Relaxed structures: NaCdAs

In NaCdAs, every As atom was replaced by P or Bi. Each began in the structure of NaCdAs, and the atoms and the lattice relaxed within its symmetry.

NaCdAs (F-43m), relaxed in r2SCAN+D3(BJ) (GPAW):
{"group": "F-43m", "cell": {"a": 6.498}, "sites": [["As", "4c", 0.25, 0.25, 0.25], ["Cd", "4b", 0, 0, 0.5], ["Na", "4a", 0, 0, 0]]}

NaCdAs (F-43m), relaxed in SCAN+rVV10 (VASP):
{"group": "F-43m", "cell": {"a": 6.497}, "sites": [["As", "4c", 0.25, 0.25, 0.25], ["Cd", "4b", 0, 0, 0.5], ["Na", "4a", 0, 0, 0]]}

NaCdP (F-43m), relaxed in r2SCAN+D3(BJ) (GPAW):
{"group": "F-43m", "cell": {"a": 6.33}, "sites": [["Cd", "4b", 0, 0, 0.5], ["Na", "4a", 0, 0, 0], ["P", "4c", 0.25, 0.25, 0.25]]}

NaCdP (F-43m), relaxed in SCAN+rVV10 (VASP):
{"group": "F-43m", "cell": {"a": 6.331}, "sites": [["Cd", "4b", 0, 0, 0.5], ["Na", "4a", 0, 0, 0], ["P", "4c", 0.25, 0.25, 0.25]]}

NaCdBi (F-43m), relaxed in r2SCAN+D3(BJ) (GPAW):
{"group": "F-43m", "cell": {"a": 7.045}, "sites": [["Bi", "4c", 0.25, 0.25, 0.25], ["Cd", "4b", 0, 0, 0.5], ["Na", "4a", 0, 0, 0]]}

NaCdBi (F-43m), relaxed in SCAN+rVV10 (VASP):
{"group": "F-43m", "cell": {"a": 7.016}, "sites": [["Bi", "4c", 0.25, 0.25, 0.25], ["Cd", "4b", 0, 0, 0.5], ["Na", "4a", 0, 0, 0]]}

NaCdP (F-43m), held on the lattice of NaCdAs, relaxed in r2SCAN+D3(BJ) (GPAW):
{"group": "F-43m", "cell": {"a": 6.499}, "sites": [["Cd", "4b", 0, 0, 0.5], ["Na", "4a", 0, 0, 0], ["P", "4c", 0.25, 0.25, 0.25]]}

NaCdP (F-43m), held on the lattice of NaCdAs, relaxed in SCAN+rVV10 (VASP):
{"group": "F-43m", "cell": {"a": 6.497}, "sites": [["Cd", "4b", 0, 0, 0.5], ["Na", "4a", 0, 0, 0], ["P", "4c", 0.25, 0.25, 0.25]]}
